Relaxed structures: Zn2GeSiN4

In Zn2GeSiN4, one N atom in 16 was replaced by C or P. All runs used one cell of 32 atoms, in which the atoms and the lattice relaxed.

Zn2GeSiN4 (I-42m), relaxed in r2SCAN+D3(BJ):
{"group": "I-42m", "cell": {"a": 4.295, "c": 9.195}, "sites": [["Ge", "2a", 0, 0, 0], ["N", "8i", 0.2383, 0.2383, 0.6083], ["Si", "2b", 0, 0, 0.5], ["Zn", "4d", 0, 0.5, 0.25]]}

C substituting for N in Zn2GeSiN4 (I-42m), 1 in 16, spin-polarized, relaxed in r2SCAN:
32
Lattice="4.3366 -4.3366 -0.0037 -4.2857 -4.2857 0 -4.3073 0.0216 -9.2852" pbc="T T T"
N -3.138 -7.469 -8.294
N -5.387 -5.415 -8.294
N -1.102 -5.434 -8.294
N -3.156 -3.184 -8.294
Zn -4.277 -6.455 -6.965
Zn -6.449 -4.294 -7.01
Zn -2.116 -4.295 -6.965
Zn -4.277 -2.122 -7.01
N -5.32 -3.251 -5.655
C -3.269 -1.017 -5.67
N -3.254 -5.317 -5.646
N -1.009 -3.277 -5.625
Ge -2.131 -6.441 -4.634
Si -4.272 -4.299 -4.625
Si 0.004 -4.29 -4.621
Ge -2.135 -2.151 -4.638
N -1.012 -5.333 -3.618
N -3.263 -3.281 -3.618
N 1.048 -3.274 -3.618
N -1.005 -1.022 -3.618
Zn 0.038 -6.474 -2.334
Zn -2.139 -4.302 -2.308
Zn 2.188 -4.323 -2.334
Zn 0.016 -2.146 -2.308
N -1.084 -7.487 -1.005
N 1.165 -5.45 -1.021
N -3.15 -5.422 -0.985
N -1.109 -3.177 -1
Ge 0.048 -8.619 -0.007
Si -2.112 -6.459 -0.005
Ge 0.034 -4.319 -0.02
Si -2.145 -2.14 -0.013

C substituting for N in Zn2GeSiN4 (I-42m), 1 in 16, spin-polarized, relaxed in PBEsol:
32
Lattice="4.3403 -4.3403 -0.0036 -4.2886 -4.2886 0 -4.3106 0.022 -9.249" pbc="T T T"
N -3.14 -7.474 -8.252
N -5.39 -5.418 -8.252
N -1.103 -5.437 -8.252
N -3.159 -3.187 -8.252
Zn -6.454 -4.297 -6.981
Zn -4.28 -2.123 -6.981
Zn -4.28 -6.46 -6.938
Zn -2.117 -4.298 -6.938
C -3.272 -1.017 -5.657
N -3.256 -5.321 -5.633
N -5.323 -3.254 -5.641
N -1.01 -3.279 -5.612
Ge -2.131 -6.446 -4.616
Si -4.275 -4.302 -4.607
Si 0.006 -4.295 -4.605
Ge -2.139 -2.15 -4.623
N -1.013 -5.337 -3.595
N -3.265 -3.283 -3.595
N 1.049 -3.276 -3.595
N -1.006 -1.024 -3.595
Zn 0.038 -6.479 -2.325
Zn -2.141 -4.306 -2.299
Zn 2.19 -4.327 -2.325
Zn 0.017 -2.148 -2.299
N -1.084 -7.493 -1.009
N 1.166 -5.455 -1.026
N -3.152 -5.425 -0.989
N -1.109 -3.18 -1.005
Ge 0.048 -8.626 -0.007
Si -2.113 -6.464 -0.005
Ge 0.034 -4.323 -0.021
Si -2.147 -2.142 -0.014

C substituting for N in Zn2GeSiN4 (I-42m), 1 in 16, spin-polarized, relaxed in r2SCAN+D3(BJ):
32
Lattice="4.3232 -4.3232 -0.0037 -4.278 -4.278 0 -4.2967 0.0187 -9.2454" pbc="T T T"
N -3.136 -7.452 -8.257
N -5.377 -5.407 -8.258
N -1.104 -5.42 -8.257
N -3.149 -3.179 -8.258
Zn -6.433 -4.286 -6.986
Zn -4.27 -2.123 -6.986
Zn -4.27 -6.442 -6.932
Zn -2.114 -4.286 -6.932
N -3.25 -5.306 -5.623
N -1.009 -3.269 -5.601
N -5.309 -3.247 -5.625
C -3.262 -1.016 -5.636
Ge -2.127 -6.429 -4.619
Si -4.268 -4.288 -4.61
Si -0.002 -4.276 -4.595
Ge -2.13 -2.148 -4.611
N -1.014 -5.322 -3.602
N -3.257 -3.275 -3.602
N 1.044 -3.264 -3.602
N -1.003 -1.021 -3.602
Zn 0.033 -6.458 -2.325
Zn -2.137 -4.293 -2.298
Zn 2.18 -4.311 -2.325
Zn 0.015 -2.141 -2.298
N -1.086 -7.47 -1.003
N -3.146 -5.41 -0.983
N 1.158 -5.436 -1.019
N -1.107 -3.171 -0.997
Ge 0.041 -8.597 -0.008
Si -2.111 -6.445 -0.006
Ge 0.032 -4.309 -0.02
Si -2.142 -2.136 -0.014

P substituting for N in Zn2GeSiN4 (I-42m), 1 in 16, relaxed in r2SCAN:
32
Lattice="4.3907 -4.3907 -0.0099 -4.3527 -4.3527 0 -4.3612 0.0085 -9.3306" pbc="T T T"
Ge 0.021 -4.374 -9.326
Si -2.155 -2.198 -9.329
N -3.195 -7.54 -8.38
N -5.42 -5.514 -8.377
N -1.165 -5.51 -8.38
N -3.192 -3.285 -8.377
Zn -6.353 -4.202 -7.187
Zn -4.503 -2.352 -7.187
Zn -4.335 -6.549 -6.981
Zn -2.156 -4.371 -6.981
P -3.322 -1.03 -5.91
N -3.302 -5.403 -5.652
N -5.388 -3.317 -5.604
N -1.034 -3.319 -5.617
Ge -2.157 -6.549 -4.649
Si -4.341 -4.364 -4.631
Ge -2.11 -2.242 -4.558
Si -0.075 -4.277 -4.532
N -1.06 -5.403 -3.591
N -3.31 -3.358 -3.593
N 1.05 -3.293 -3.591
N -0.995 -1.042 -3.593
Zn 0.017 -6.581 -2.348
Zn -2.196 -4.384 -2.271
Zn 2.229 -4.369 -2.348
Zn 0.031 -2.156 -2.271
N 1.179 -5.531 -1.09
N -1.11 -7.595 -1.002
N -1.126 -3.227 -1.009
N -3.204 -5.501 -0.944
Si 2.199 -6.551 -0.071
Ge 0.052 -4.405 -0.079

P substituting for N in Zn2GeSiN4 (I-42m), 1 in 16, relaxed in PBEsol:
32
Lattice="4.3938 -4.3938 -0.0101 -4.3565 -4.3565 0 -4.3643 0.0078 -9.2892" pbc="T T T"
Ge 0.021 -4.377 -9.283
Si -2.156 -2.2 -9.285
N -3.201 -7.544 -8.333
N -5.422 -5.52 -8.33
N -1.169 -5.513 -8.333
N -3.193 -3.291 -8.33
Zn -6.353 -4.202 -7.16
Zn -4.511 -2.36 -7.16
Zn -4.339 -6.556 -6.948
Zn -2.157 -4.374 -6.948
P -3.329 -1.028 -5.898
N -3.304 -5.409 -5.636
N -5.392 -3.321 -5.588
N -1.035 -3.321 -5.603
Ge -2.159 -6.554 -4.63
Si -4.344 -4.369 -4.611
Si -0.075 -4.281 -4.509
Ge -2.116 -2.241 -4.538
N -1.062 -5.409 -3.566
N -3.313 -3.361 -3.569
N 1.053 -3.294 -3.566
N -0.995 -1.043 -3.569
Zn 0.015 -6.588 -2.339
Zn -2.199 -4.388 -2.26
Zn 2.232 -4.372 -2.339
Zn 0.031 -2.158 -2.26
N 1.18 -5.536 -1.098
N -1.112 -7.601 -1.004
N -1.126 -3.231 -1.012
N -3.208 -5.505 -0.945
Si 2.2 -6.557 -0.072
Ge 0.054 -4.41 -0.08

P substituting for N in Zn2GeSiN4 (I-42m), 1 in 16, relaxed in r2SCAN+D3(BJ):
32
Lattice="4.3757 -4.3757 -0.0099 -4.3384 -4.3384 0 -4.3466 0.0082 -9.2956" pbc="T T T"
Ge 0.021 -4.359 -9.29
Si -2.147 -2.191 -9.293
N -3.186 -7.514 -8.347
N -5.401 -5.496 -8.344
N -1.162 -5.491 -8.347
N -3.181 -3.276 -8.344
Zn -6.33 -4.186 -7.161
Zn -4.49 -2.347 -7.161
Zn -4.321 -6.528 -6.954
Zn -2.148 -4.356 -6.954
P -3.312 -1.027 -5.892
N -3.291 -5.386 -5.632
N -5.371 -3.306 -5.584
N -1.031 -3.308 -5.598
Ge -2.15 -6.527 -4.632
Si -4.326 -4.35 -4.614
Si -0.075 -4.263 -4.514
Ge -2.105 -2.234 -4.54
N -1.057 -5.386 -3.577
N -3.299 -3.347 -3.578
N 1.047 -3.281 -3.577
N -0.992 -1.039 -3.578
Zn 0.015 -6.56 -2.34
Zn -2.189 -4.37 -2.262
Zn 2.222 -4.354 -2.34
Zn 0.031 -2.149 -2.262
N 1.174 -5.513 -1.089
N -1.107 -7.57 -0.999
N -1.122 -3.217 -1.006
N -3.194 -5.483 -0.94
Si 2.191 -6.529 -0.071
Ge 0.053 -4.391 -0.079
